Computed properties of MgBeZn4Se2Te4 (Cm)

MgBeZn4Se2Te4 was built from BeZn2SeTe2 (Imm2; itself made from ZnTe by substitution) by replacing 50% of the Be by Mg in an ordered pattern.

How was it computed?
The geometry is from r2SCAN (our DFT code, 500 eV cutoff) under symmetry constraints. Values from the hybrid HSE06 (VASP) and PBEsol (our DFT code) follow a separate relaxation.

Computing times, on virtual CPUs of a shared AMD EPYC server
Method | k-points | One run
r2SCAN (our DFT code) | 4×4×4 | 2.3 min on 1 CPU
PBEsol (our DFT code) | 4×4×4 | 81 s on 1 CPU
r2SCAN-L (VASP) | 4×4×4 | not given
r2SCAN+D3(BJ)+SOC (our DFT code) | 4×4×4 | 3 min on 2 CPUs
DD-RSH-CAM (VASP) | 2×2×2 | not given
HSE06 (VASP) | 2×2×2 | not given
One run is the wall time to compute the 12-atom cell from scratch, at fixed geometry with those k-points, plus any analysis of its bands, orbitals and charges, which differs between methods. One run of DD-RSH-CAM (VASP) leaves out the run for its permittivity. Semilocal runs correct the energies, forces and stresses of HSE06 (VASP) for a coarse k-mesh, and a single run's time leaves them out.

Spin-orbit coupling is left out of the properties listed below, though the crystal holds Te. The HSE06 k-mesh is coarse, which can put its gap about 0.05 eV off.

Where are the atoms?
The crystal is monoclinic (Cm). Its primitive cell in POSCAR format:
MgBeZn4Se2Te4
1.0
4.2244 0 -5.8745
4.2252 0 5.8751
-2.1126 -6.3159 -2.9375
Mg Be Zn Se Te
1 1 4 2 4
Direct
0.7307 0.7688 0
0.2394 0.2616 0
0.2551 0.9015 0.3222
0.7575 0.4007 0.3079
0.2551 0.5793 0.6778
0.7575 0.0929 0.6921
0.3549 0.5965 0
0.9061 0.143 0
0.8745 0.7954 0.342
0.3724 0.2837 0.3104
0.3724 0.9733 0.6896
0.8745 0.4534 0.658

What does the calculation predict?
Property | r2SCAN | HSE06 | PBEsol
Band gap (eV) | 2.10 | 2.48 | 1.56
Formation energy (eV/atom) | −0.714 | −0.737 | −0.545
Volume per atom (Å³) | 26.13 | 26.29 | 25.57
Mean static permittivity | 9.6 | n/a | 10.4
Bulk modulus (GPa) | n/a | n/a | 52
Harmonic-mean electron mass (m_e) | 0.158 | 0.156 | 0.127

In r2SCAN the gap is direct in this ordered cell; the valence edge is mainly Te p.

What is known of its stability?
At 0 K, r2SCAN finds no imaginary vibration at the zone centre. Its r2SCAN energy of mixing from BeZn2SeTe2 and MgZn2SeTe2 in the Imm2 structure is +4 meV/atom.